Relaxed structures: Y4CS2

In Y4CS2, every Y atom was replaced by Sc, La or Lu. Each began in the structure of Y4CS2, and the atoms and the lattice relaxed within its symmetry.

Y4CS2 (Cmmm), relaxed in optB88-vdW (VASP):
{"group": "Cmmm", "cell": {"a": 7.722, "b": 10.827, "c": 3.778}, "sites": [["C", "2c", 0, 0.5, 0.5], ["S", "4e", 0.25, 0.25, 0], ["Y", "4g", 0.2209, 0.5, 0], ["Y", "4j", 0, 0.2702, 0.5]]}

Y4CS2 (Cmmm), relaxed in r2SCAN+SOC (our DFT code):
{"group": "Cmmm", "cell": {"a": 7.736, "b": 10.852, "c": 3.785}, "sites": [["C", "2c", 0, 0.5, 0.5], ["S", "4e", 0.25, 0.25, 0], ["Y", "4g", 0.2204, 0.5, 0], ["Y", "4j", 0, 0.2709, 0.5]]}

Y4CS2 (Cmmm), relaxed in HSE06 (our DFT code):
{"group": "Cmmm", "cell": {"a": 7.71, "b": 10.829, "c": 3.769}, "sites": [["C", "2c", 0, 0.5, 0.5], ["S", "4e", 0.25, 0.25, 0], ["Y", "4g", 0.2203, 0.5, 0], ["Y", "4j", 0, 0.271, 0.5]]}

Y4CS2 (Cmmm), relaxed in HSE03 (our DFT code):
{"group": "Cmmm", "cell": {"a": 7.716, "b": 10.83, "c": 3.77}, "sites": [["C", "2c", 0, 0.5, 0.5], ["S", "4e", 0.25, 0.25, 0], ["Y", "4g", 0.2202, 0.5, 0], ["Y", "4j", 0, 0.271, 0.5]]}

Sc4CS2 (Cmmm), relaxed in PBEsol (our DFT code):
{"group": "Cmmm", "cell": {"a": 7.168, "b": 10.004, "c": 3.49}, "sites": [["C", "2c", 0, 0.5, 0.5], ["S", "4e", 0.25, 0.25, 0], ["Sc", "4g", 0.2143, 0.5, 0], ["Sc", "4j", 0, 0.2749, 0.5]]}

Sc4CS2 (Cmmm), relaxed in optB88-vdW (VASP):
{"group": "Cmmm", "cell": {"a": 7.234, "b": 10.109, "c": 3.528}, "sites": [["C", "2c", 0, 0.5, 0.5], ["S", "4e", 0.25, 0.25, 0], ["Sc", "4g", 0.2151, 0.5, 0], ["Sc", "4j", 0, 0.2754, 0.5]]}

Sc4CS2 (Cmmm), relaxed in r2SCAN+SOC (our DFT code):
{"group": "Cmmm", "cell": {"a": 7.229, "b": 10.108, "c": 3.529}, "sites": [["C", "2c", 0, 0.5, 0.5], ["S", "4e", 0.25, 0.25, 0], ["Sc", "4g", 0.2151, 0.5, 0], ["Sc", "4j", 0, 0.2756, 0.5]]}

Sc4CS2 (Cmmm), relaxed in HSE06 (our DFT code):
{"group": "Cmmm", "cell": {"a": 7.196, "b": 10.082, "c": 3.514}, "sites": [["C", "2c", 0, 0.5, 0.5], ["S", "4e", 0.25, 0.25, 0], ["Sc", "4g", 0.2159, 0.5, 0], ["Sc", "4j", 0, 0.2755, 0.5]]}

Sc4CS2 (Cmmm), relaxed in HSE03 (our DFT code):
{"group": "Cmmm", "cell": {"a": 7.203, "b": 10.087, "c": 3.517}, "sites": [["C", "2c", 0, 0.5, 0.5], ["S", "4e", 0.25, 0.25, 0], ["Sc", "4g", 0.2157, 0.5, 0], ["Sc", "4j", 0, 0.2755, 0.5]]}

La4CS2 (Cmmm), relaxed in PBEsol (our DFT code):
{"group": "Cmmm", "cell": {"a": 8.369, "b": 11.417, "c": 3.92}, "sites": [["C", "2c", 0, 0.5, 0.5], ["La", "4g", 0.2104, 0.5, 0], ["La", "4j", 0, 0.2649, 0.5], ["S", "4e", 0.25, 0.25, 0]]}

La4CS2 (Cmmm), relaxed in optB88-vdW (VASP):
{"group": "Cmmm", "cell": {"a": 8.441, "b": 11.552, "c": 3.977}, "sites": [["C", "2c", 0, 0.5, 0.5], ["La", "4g", 0.212, 0.5, 0], ["La", "4j", 0, 0.265, 0.5], ["S", "4e", 0.25, 0.25, 0]]}

La4CS2 (Cmmm), relaxed in r2SCAN+SOC (our DFT code):
{"group": "Cmmm", "cell": {"a": 8.488, "b": 11.586, "c": 3.985}, "sites": [["C", "2c", 0, 0.5, 0.5], ["La", "4g", 0.2101, 0.5, 0], ["La", "4j", 0, 0.2659, 0.5], ["S", "4e", 0.25, 0.25, 0]]}

La4CS2 (Cmmm), relaxed in HSE06 (our DFT code):
{"group": "Cmmm", "cell": {"a": 8.452, "b": 11.552, "c": 3.971}, "sites": [["C", "2c", 0, 0.5, 0.5], ["La", "4g", 0.2115, 0.5, 0], ["La", "4j", 0, 0.267, 0.5], ["S", "4e", 0.25, 0.25, 0]]}

La4CS2 (Cmmm), relaxed in HSE03 (our DFT code):
{"group": "Cmmm", "cell": {"a": 8.453, "b": 11.556, "c": 3.973}, "sites": [["C", "2c", 0, 0.5, 0.5], ["La", "4g", 0.2115, 0.5, 0], ["La", "4j", 0, 0.2671, 0.5], ["S", "4e", 0.25, 0.25, 0]]}

Lu4CS2 (Cmmm), relaxed in PBEsol (our DFT code):
{"group": "Cmmm", "cell": {"a": 7.388, "b": 10.411, "c": 3.627}, "sites": [["C", "2c", 0, 0.5, 0.5], ["Lu", "4g", 0.2215, 0.5, 0], ["Lu", "4j", 0, 0.2714, 0.5], ["S", "4e", 0.25, 0.25, 0]]}

Lu4CS2 (Cmmm), relaxed in optB88-vdW (VASP):
{"group": "Cmmm", "cell": {"a": 7.462, "b": 10.545, "c": 3.673}, "sites": [["C", "2c", 0, 0.5, 0.5], ["Lu", "4g", 0.2225, 0.5, 0], ["Lu", "4j", 0, 0.2723, 0.5], ["S", "4e", 0.25, 0.25, 0]]}

Lu4CS2 (Cmmm), relaxed in r2SCAN+SOC (our DFT code):
{"group": "Cmmm", "cell": {"a": 7.441, "b": 10.507, "c": 3.662}, "sites": [["C", "2c", 0, 0.5, 0.5], ["Lu", "4g", 0.2219, 0.5, 0], ["Lu", "4j", 0, 0.2724, 0.5], ["S", "4e", 0.25, 0.25, 0]]}

Lu4CS2 (Cmmm), relaxed in HSE06 (our DFT code):
{"group": "Cmmm", "cell": {"a": 7.48, "b": 10.574, "c": 3.677}, "sites": [["C", "2c", 0, 0.5, 0.5], ["Lu", "4g", 0.2215, 0.5, 0], ["Lu", "4j", 0, 0.2724, 0.5], ["S", "4e", 0.25, 0.25, 0]]}

Lu4CS2 (Cmmm), relaxed in HSE03 (our DFT code):
{"group": "Cmmm", "cell": {"a": 7.487, "b": 10.576, "c": 3.678}, "sites": [["C", "2c", 0, 0.5, 0.5], ["Lu", "4g", 0.2213, 0.5, 0], ["Lu", "4j", 0, 0.2723, 0.5], ["S", "4e", 0.25, 0.25, 0]]}

Sc4CS2 (Cmmm), held on the lattice of Y4CS2, relaxed in r2SCAN (our DFT code):
{"group": "Cmmm", "cell": {"a": 7.735, "b": 10.853, "c": 3.786}, "sites": [["C", "2c", 0, 0.5, 0.5], ["S", "4e", 0.25, 0.25, 0], ["Sc", "4g", 0.194, 0.5, 0], ["Sc", "4j", 0, 0.2897, 0.5]]}

Sc4CS2 (Cmmm), held on the lattice of Y4CS2, relaxed in PBEsol (our DFT code):
{"group": "Cmmm", "cell": {"a": 7.668, "b": 10.713, "c": 3.736}, "sites": [["C", "2c", 0, 0.5, 0.5], ["S", "4e", 0.25, 0.25, 0], ["Sc", "4g", 0.1932, 0.5, 0], ["Sc", "4j", 0, 0.2884, 0.5]]}

Sc4CS2 (Cmmm), held on the lattice of Y4CS2, relaxed in optB88-vdW (VASP):
{"group": "Cmmm", "cell": {"a": 7.722, "b": 10.827, "c": 3.778}, "sites": [["C", "2c", 0, 0.5, 0.5], ["S", "4e", 0.25, 0.25, 0], ["Sc", "4g", 0.1936, 0.5, 0], ["Sc", "4j", 0, 0.2892, 0.5]]}

Sc4CS2 (Cmmm), held on the lattice of Y4CS2, relaxed in r2SCAN+SOC (our DFT code):
{"group": "Cmmm", "cell": {"a": 7.736, "b": 10.852, "c": 3.785}, "sites": [["C", "2c", 0, 0.5, 0.5], ["S", "4e", 0.25, 0.25, 0], ["Sc", "4g", 0.194, 0.5, 0], ["Sc", "4j", 0, 0.2897, 0.5]]}

Sc4CS2 (Cmmm), held on the lattice of Y4CS2, relaxed in HSE06 (our DFT code):
{"group": "Cmmm", "cell": {"a": 7.709, "b": 10.829, "c": 3.769}, "sites": [["C", "2c", 0, 0.5, 0.5], ["S", "4e", 0.25, 0.25, 0], ["Sc", "4g", 0.1954, 0.5, 0], ["Sc", "4j", 0, 0.2894, 0.5]]}

Sc4CS2 (Cmmm), held on the lattice of Y4CS2, relaxed in HSE03 (our DFT code):
{"group": "Cmmm", "cell": {"a": 7.716, "b": 10.83, "c": 3.77}, "sites": [["C", "2c", 0, 0.5, 0.5], ["S", "4e", 0.25, 0.25, 0], ["Sc", "4g", 0.1949, 0.5, 0], ["Sc", "4j", 0, 0.2895, 0.5]]}
